Relaxed structures: HfAuZn4

A uniaxial stress strained HfAuZn4 along [0001]. Positive strain is tensile. The atoms and the rest of the lattice relaxed, so that the only stress is the imposed one.

HfAuZn4 (P6/mmm), relaxed in PBEsol (Quantum ESPRESSO):
{"group": "P6/mmm", "cell": {"a": 4.274, "c": 5.839}, "sites": [["Au", "1b", 0, 0, 0.5], ["Hf", "1a", 0, 0, 0], ["Zn", "4h", "1/3", "2/3", 0.2519]]}

HfAuZn4 (P6/mmm), relaxed in OFR2 (VASP):
{"group": "P6/mmm", "cell": {"a": 4.28, "c": 5.855}, "sites": [["Au", "1b", 0, 0, 0.5], ["Hf", "1a", 0, 0, 0], ["Zn", "4h", "1/3", "2/3", 0.2493]]}

HfAuZn4 (P6/mmm), -0.8% uniaxial strain along [0001], relaxed in r2SCAN (VASP):
{"group": "P6/mmm", "cell": {"a": 4.316, "c": 5.832}, "sites": [["Au", "1b", 0, 0, 0.5], ["Hf", "1a", 0, 0, 0], ["Zn", "4h", "1/3", "2/3", 0.2488]]}

HfAuZn4 (P6/mmm), -0.8% uniaxial strain along [0001], relaxed in PBEsol (Quantum ESPRESSO):
{"group": "P6/mmm", "cell": {"a": 4.284, "c": 5.792}, "sites": [["Au", "1b", 0, 0, 0.5], ["Hf", "1a", 0, 0, 0], ["Zn", "4h", "1/3", "2/3", 0.2514]]}

HfAuZn4 (P6/mmm), -0.8% uniaxial strain along [0001], relaxed in OFR2 (VASP):
{"group": "P6/mmm", "cell": {"a": 4.288, "c": 5.805}, "sites": [["Au", "1b", 0, 0, 0.5], ["Hf", "1a", 0, 0, 0], ["Zn", "4h", "1/3", "2/3", 0.249]]}

HfAuZn4 (P6/mmm), -1.6% uniaxial strain along [0001], relaxed in r2SCAN (VASP):
{"group": "P6/mmm", "cell": {"a": 4.325, "c": 5.785}, "sites": [["Au", "1b", 0, 0, 0.5], ["Hf", "1a", 0, 0, 0], ["Zn", "4h", "1/3", "2/3", 0.2484]]}

HfAuZn4 (P6/mmm), -1.6% uniaxial strain along [0001], relaxed in PBEsol (Quantum ESPRESSO):
{"group": "P6/mmm", "cell": {"a": 4.293, "c": 5.745}, "sites": [["Au", "1b", 0, 0, 0.5], ["Hf", "1a", 0, 0, 0], ["Zn", "4h", "1/3", "2/3", 0.251]]}

HfAuZn4 (P6/mmm), -1.6% uniaxial strain along [0001], relaxed in OFR2 (VASP):
{"group": "P6/mmm", "cell": {"a": 4.297, "c": 5.758}, "sites": [["Au", "1b", 0, 0, 0.5], ["Hf", "1a", 0, 0, 0], ["Zn", "4h", "1/3", "2/3", 0.2484]]}

HfAuZn4 (P6/mmm), -2.4% uniaxial strain along [0001], relaxed in r2SCAN (VASP):
{"group": "P6/mmm", "cell": {"a": 4.334, "c": 5.738}, "sites": [["Au", "1b", 0, 0, 0.5], ["Hf", "1a", 0, 0, 0], ["Zn", "4h", "1/3", "2/3", 0.2483]]}

HfAuZn4 (P6/mmm), -2.4% uniaxial strain along [0001], relaxed in PBEsol (Quantum ESPRESSO):
{"group": "P6/mmm", "cell": {"a": 4.303, "c": 5.699}, "sites": [["Au", "1b", 0, 0, 0.5], ["Hf", "1a", 0, 0, 0], ["Zn", "4h", "1/3", "2/3", 0.2507]]}

HfAuZn4 (P6/mmm), -2.4% uniaxial strain along [0001], relaxed in OFR2 (VASP):
{"group": "P6/mmm", "cell": {"a": 4.307, "c": 5.712}, "sites": [["Au", "1b", 0, 0, 0.5], ["Hf", "1a", 0, 0, 0], ["Zn", "4h", "1/3", "2/3", 0.2479]]}

HfAuZn4 (P6/mmm), -2.4% uniaxial strain along [0001], other dimensions held, relaxed in r2SCAN (VASP):
{"group": "P6/mmm", "cell": {"a": 4.307, "c": 5.738}, "sites": [["Au", "1b", 0, 0, 0.5], ["Hf", "1a", 0, 0, 0], ["Zn", "4h", "1/3", "2/3", 0.2495]]}

HfAuZn4 (P6/mmm), -2.4% uniaxial strain along [0001], other dimensions held, relaxed in PBEsol (Quantum ESPRESSO):
{"group": "P6/mmm", "cell": {"a": 4.274, "c": 5.699}, "sites": [["Au", "1b", 0, 0, 0.5], ["Hf", "1a", 0, 0, 0], ["Zn", "4h", "1/3", "2/3", 0.2513]]}

HfAuZn4 (P6/mmm), -2.4% uniaxial strain along [0001], other dimensions held, relaxed in OFR2 (VASP):
{"group": "P6/mmm", "cell": {"a": 4.281, "c": 5.712}, "sites": [["Au", "1b", 0, 0, 0.5], ["Hf", "1a", 0, 0, 0], ["Zn", "4h", "1/3", "2/3", 0.2485]]}
